Crystal record: VW3NiSi7 (Pmm2)

This crystal was derived from MoCo3NiSi7 (Pmm2; itself made from CoSi2 by substitution) by replacing Co by W, then replacing Mo by V.

Structure relaxed by PBEsol in the program VASP. Also run on that structure: r2SCAN (GPAW). Relaxed separately: the machine-learned potential PET-OMat-S.

Computing times, on virtual CPUs of a shared Intel Xeon server
Method | k-points | One run
PBEsol (VASP) | 10×4×5 | not given
r2SCAN (GPAW) | 10×4×5 | 10 min on 8 CPUs
PET-OMat-S | n/a | under 1 s on 1 CPU
One run is the wall time to compute the 12-atom cell from scratch, at fixed geometry with those k-points, plus any analysis of its bands, orbitals and charges, which differs between methods.

The cell's proportions changed by 22% as it relaxed. A machine-learned potential finds that this structure, once disturbed, distorts and gains at least 51 meV per atom. The properties listed below are for a state with no moment on Ni. The density of states is a broadened average over interpolated bands, and can be 20% or more from the value at the Fermi level itself. The k-mesh alone can make changes of about 3% in the density of states, so its trend here is hardly resolved.

Formation energy (eV/atom): PBEsol gives 0.009, PET-OMat-S gives 0.072
Volume per atom (Å³): PBEsol gives 15.06, PET-OMat-S gives 15.45
Density of states within 0.4 eV of E_F (states/eV per atom): PBEsol gives 0.54, r2SCAN gives 0.48

It has no band gap in PBEsol, and the states at the Fermi level are mainly W d and V d.

At 0 K, PET-OMat-S finds it unstable, with imaginary vibration at the zone centre (down to 92i cm⁻¹).

data_VW3NiSi7
_symmetry_space_group_name_H-M 'Pmm2'
_symmetry_Int_Tables_number 25
_cell_length_a 3.491
_cell_length_b 7.369
_cell_length_c 7.027
_cell_angle_alpha 90
_cell_angle_beta 90
_cell_angle_gamma 90
loop_
_atom_site_label
_atom_site_fract_x
_atom_site_fract_y
_atom_site_fract_z
Si1 0.5 0.2493 0.7368
Si2 0.5 0.2418 0.2665
Si3 0 0 0.2932
Si4 0 0.5 0.2257
Si5 0 0.5 0.7746
W1 0 0.2026 0.9964
W2 0.5 0.5 0.4932
Ni1 0.5 0 0.5011
V1 0 0 0.7129